Relaxed structures: Sc2AlGa3N6

Hydrostatic pressure was applied to Sc2AlGa3N6. The atoms and the lattice relaxed at each pressure.

Sc2AlGa3N6 (Cm), at 1.5 GPa, relaxed in PBE:
{"group": "Cm", "cell": {"a": 9.424, "b": 4.341, "c": 6.293, "beta": 100.56}, "sites": [["Al", "2a", 0.014, 0, 0.0369], ["Ga", "2a", 0.016, 0, 0.5395], ["Ga", "2a", 0.1777, 0.5, 0.351], ["Ga", "2a", 0.1789, 0.5, 0.8575], ["N", "2a", 0.1468, 0, 0.3187], ["N", "2a", 0.1494, 0, 0.8336], ["N", "2a", 0.3173, 0.5, 0.6329], ["N", "2a", 0.3244, 0.5, 0.1313], ["N", "2a", 0.4962, 0, 0.4731], ["N", "2a", 0.4968, 0, 0.9748], ["Sc", "2a", 0.341, 0, 0.1749], ["Sc", "2a", 0.3416, 0, 0.6759]]}

Sc2AlGa3N6 (Cm), at 3 GPa, relaxed in PBE:
{"group": "Cm", "cell": {"a": 9.536, "b": 4.395, "c": 6.075, "beta": 108.81}, "sites": [["Al", "2a", 0.4992, 0.5, 0], ["Ga", "2a", 0.3351, 0, 0.6681], ["Ga", "2a", 0.3357, 0, 0.1653], ["Ga", "2a", 0.4986, 0.5, 0.4992], ["N", "2a", 0.1605, 0, 0.8384], ["N", "2a", 0.1636, 0, 0.326], ["N", "2a", 0.343, 0.5, 0.6776], ["N", "2a", 0.3451, 0.5, 0.1673], ["N", "2a", 0.4915, 0, 0.4951], ["N", "2a", 0.4923, 0, 0.996], ["Sc", "2a", 0.1662, 0.5, 0.8333], ["Sc", "2a", 0.1691, 0.5, 0.3335]]}

Sc2AlGa3N6 (Cm), at 6 GPa, relaxed in PBE:
{"group": "Cm", "cell": {"a": 9.487, "b": 4.372, "c": 6.051, "beta": 108.67}, "sites": [["Al", "2a", 0.4993, 0.5, 0.0002], ["Ga", "2a", 0.3346, 0, 0.6688], ["Ga", "2a", 0.3357, 0, 0.166], ["Ga", "2a", 0.4987, 0.5, 0.4991], ["N", "2a", 0.161, 0, 0.8378], ["N", "2a", 0.1634, 0, 0.3248], ["N", "2a", 0.3432, 0.5, 0.6774], ["N", "2a", 0.345, 0.5, 0.167], ["N", "2a", 0.4913, 0, 0.4952], ["N", "2a", 0.4926, 0, 0.9966], ["Sc", "2a", 0.166, 0.5, 0.8333], ["Sc", "2a", 0.1691, 0.5, 0.3338]]}
